Crystal record: NaBe4VO7 (P63mc)

The starting structure is that of NaBe4SbO7 (P63mc), with Sb replaced by V.

Method
VASP relaxed the atoms and the lattice in PBE+U, with PBE PAW potentials (Be, O, Na_pv, V_pv), a 520 eV cutoff, Gaussian smearing of 0.05 eV, U = 3.25 eV on V d and 5×5×3 k-points along the computed cell's own vectors. r2SCAN was run once at that geometry, with no U, from the same starting spins. The spins are collinear and spin–orbit coupling is left out, so no moment has an orbital part. An atom's moment is the part within a sphere round it, so the atoms' moments needn't add up to the cell's.

Computing times, on virtual CPUs of a shared server
Method | k-points | Work | Runs | Total CPU time
PBE+U (VASP) | 5×5×3 | 1 cell of 26 atoms, relaxed | 3 | 19 min
r2SCAN (VASP) | 5×5×3 | 1 cell of 26 atoms, fixed geometry | 1 | 20 min
A total includes any relaxation, mostly from another method's geometry, and further runs for band edges, spin states, other properties or references, whose cells and meshes can differ.

The PBE+U formation energy is against the pure elements, each relaxed by the same method but with no U on V. It includes the fitted corrections of Wang et al. (2021) that the Materials Project uses: −0.687 eV for each O and −1.700 eV for each V. In a test on known compounds, such values lay typically 0.05 eV per atom from measured enthalpies, and over 0.18 in one case of ten. It doesn't show whether the crystal is stable against other compounds.

Structure
The crystal is hexagonal, P63mc (No. 186), with a = 5.384 Å, c = 8.780 Å. These and the sites are of the conventional cell, and the computed one has 26 atoms.

Element | Site | Position | Spin moment in PBE+U (μB) | Spin moment in r2SCAN (μB)
Be | 6c | 0.1667, 0.3335, 0.3138 | 0.00 | 0.00
Be | 2a | 0, 0, 0.0601 | 0.00 | 0.00
O | 6c | 0.1659, 0.3318, 0.1254 | 0.00 | 0.00
O | 2a | 0, 0, 0.3737 | 0.00 | 0.00
O | 6c | 0.0021, 0.5010, 0.3743 | 0.00 | 0.00
Na | 2b | 2/3, 1/3, 0.1264 | 0.00 | 0.00
V | 2b | 1/3, 2/3, 0.0011 | 0.00 | 0.00

Results
Net spin moment of the 26-atom cell: PBE+U gives 0.00 μB, r2SCAN gives 0.00 μB
Formation energy: PBE+U gives −2.768 eV/atom
Volume: PBE+U gives 8.48 Å³ per atom

In PBE+U the state given has no atom with a moment of 0.1 μB or more, and a gap at the computed k-points. Its spins started with sizes of 3 μB on V. The crystal was first relaxed from a start with parallel spins, and one other pattern of signs was then tried at that geometry. That ended with much the same moments as the first. An order that wasn't tried may lie lower. The relaxation kept the symmetry of the atoms and their starting spins. Any distortions of under 0.02 Å were then averaged out.